ScRuCd2 (Fm-3m)

This crystal was built from ScRuGa2 (Fm-3m) by replacing Ga by Cd.

We optimised the atoms and lattice with plane-wave r2SCAN in our DFT code, keeping the symmetry. For comparison we relaxed it with PBE (VASP), the machine-learned potential SevenNet-0 and PBEsol (GPAW).

Computing times, on virtual CPUs of a shared Intel Xeon (Granite Rapids) server
Method | k-points | One run
r2SCAN (our DFT code) | 11×11×11 | 48 s on 1 CPU
r2SCAN (GPAW) | 11×11×11 | not given
PBE (VASP) | 11×11×11 | not given
PBEsol (GPAW) | 11×11×11 | not given
r2SCAN+SOC (our DFT code) | 11×11×11 | 2.3 min on 2 CPUs
SevenNet-0 | n/a | under 1 s on 1 CPU
One run is the wall time to compute the 4-atom cell from scratch, at fixed geometry with those k-points, plus any analysis of its bands, orbitals and charges, which differs between methods.

A machine-learned potential finds that this structure, once disturbed, distorts and gains at least 217 meV per atom. The density of states is a broadened average over interpolated bands, and can be 20% or more from the value at the Fermi level itself. The Fermi velocity is from interpolated bands, which at times puts it 10 to 20% too low.

Property | Method and value
Formation energy (eV/atom) | r2SCAN gives −0.021, PBE gives 0.024, SevenNet-0 gives −0.072, PBEsol gives −0.021
Volume per atom (Å³) | r2SCAN gives 18.19, PBE gives 18.75, SevenNet-0 gives 19.00, PBEsol gives 17.68
Density of states at E_F (states/eV per atom) | r2SCAN gives 1.07, PBE gives 1.19, PBEsol gives 1.12
Highest phonon at Γ (cm⁻¹) | PBE gives 210, SevenNet-0 gives 175
Mean Fermi velocity (10⁵ m/s) | r2SCAN gives 3.4, PBE gives 3.0, PBEsol gives 3.2

It has no band gap in r2SCAN, and the states at the Fermi level are mainly Ru d and Sc d.

At 0 K, PBE finds no imaginary vibration at the zone centre, though SevenNet-0 finds it unstable against strain.

The crystal is cubic (Fm-3m). Its primitive cell in extended XYZ format, in Å:
4
Lattice="0 3.3138 3.3138 3.3138 0 3.3138 3.3138 3.3138 0" pbc="T T T"
Sc 0 0 0
Cd 1.657 1.657 1.657
Cd 4.971 4.971 4.971
Ru 3.314 3.314 3.314